Crystal record: RbLiO (F-43m)

This crystal was modelled from RbKO (R3m) by replacing K by Li.

VASP relaxed the cell in HSE06, with PBE PAW potentials (Li_sv, O, Rb_sv), a 520 eV cutoff, Gaussian smearing of 0.02 eV, 25% exact exchange screened at 0.2 1/Å, and energies, forces and stresses corrected to twice the k-points along each axis by r2SCAN's change. That geometry also served for RPA@r2SCAN (VASP). A copy was also relaxed with r2SCAN (VASP).

Computing times, on virtual CPUs of a shared Intel Xeon server
Method | k-points | One run
HSE06 (VASP) | 4×4×4 | 80 s on 1 CPU
r2SCAN (VASP) | 8×8×8 | 31 s on 1 CPU
MVS (VASP) | 8×8×8 | 21 s on 1 CPU
DD-PBE0 (VASP) | 4×4×4 | 50 s on 1 CPU
RPA@r2SCAN (VASP) | n/a | 13 min on 8 CPUs
HSE06+BSE (VASP) | 8×8×8 | 5.3 min on 16 CPUs
One run is the wall time to compute the 3-atom cell from scratch, at fixed geometry with those k-points, plus any analysis of its bands, orbitals and charges, which differs between methods. One run of DD-PBE0 (VASP) leaves out the run for its permittivity. Semilocal runs correct the energies, forces and stresses of HSE06 (VASP) for a coarse k-mesh, and a single run's time leaves them out. The time of a method with +BSE in its name includes its semilocal bands and screening, but not the run whose gap it borrows. The RPA's time for a cell covers about twenty starts of its program, on the primitive cell and several k-meshes, which count as one run.

A machine-learned potential finds that this structure, once disturbed, distorts and gains at least 514 meV per atom. The RPA's numerical error is about 5 meV per atom in a crystal with a clear gap and 15 in one without, or at times three times that, so it doesn't resolve smaller differences. Optical values are for the mean permittivity over polarisations, from direct transitions, broadened by 0.1 eV or more, and lack excitons, local fields and phonons. They have a k-mesh of their own (22×22×22), which can leave them a few per cent off. For HSE06 they come from its own bands, often on a coarser mesh. The onset of absorption is not the band gap. In tests on known crystals, it was typically 23% too low in PBEsol and 8% too low in r2SCAN, but 9% too high with the hybrid HSE06. The HSE06 k-mesh is coarse, which can put its gap about 0.05 eV off.

The crystal is cubic (F-43m). Its primitive cell in JSON:
{"lattice_angstrom": [[2.1526, 1.2428, 3.5151], [-2.1526, 1.2428, 3.5151], [0.0, -2.4856, 3.5151]], "species": ["O", "Li", "Rb"], "fractional": [[0.2497, 0.2497, 0.2497], [0.4997, 0.4997, 0.4997], [0.9997, 0.9997, 0.9997]]}

Method | Band gap (eV) | Formation energy (eV/atom) | Volume per atom (Å³) | Onset of strong absorption (10 per μm), in eV
HSE06 | 3.04 | −0.847 | 18.81 | 4.22
r2SCAN | 2.22 | −1.004 | 18.86 | 3.39
RPA@r2SCAN | n/a | −1.047 | n/a | n/a

In HSE06 the gap is indirect; the valence edge is mainly O p; the conduction edge is mainly Rb s, Li s and O s. The hybrid DD-PBE0 in the program VASP disagrees on the band gap, giving 3.97 eV. Excitons were added by the Bethe-Salpeter equation (HSE06+BSE, in VASP), on r2SCAN bands moved rigidly to the gap of HSE06. In tests, such excitons' binding energies lay 10 to 90% above those of published calculations. The ions are held still. In a polar crystal their screening weakens the real binding, at times severalfold if it is well under 1 eV. The equation's k-mesh and limited bands can put its refractive index 5% off, or 10% near the absorption edge. HSE06's gap is often 1 to 3 eV too narrow in a wide-gap crystal, and about 1 eV in a thin film, which puts the excitons too low by as much, and an index up to 15% too high. In HSE06+BSE, the lowest direct exciton's binding energy is 0.71 eV, the lowest bright exciton's energy is 2.89 eV, the onset of strong absorption is 2.72 eV and the mean refractive index at 589 nm is 2.18. The binding energy counts from the smallest direct gap, and that exciton is bright.

At 0 K, PBEsol in the program VASP finds it unstable against strain.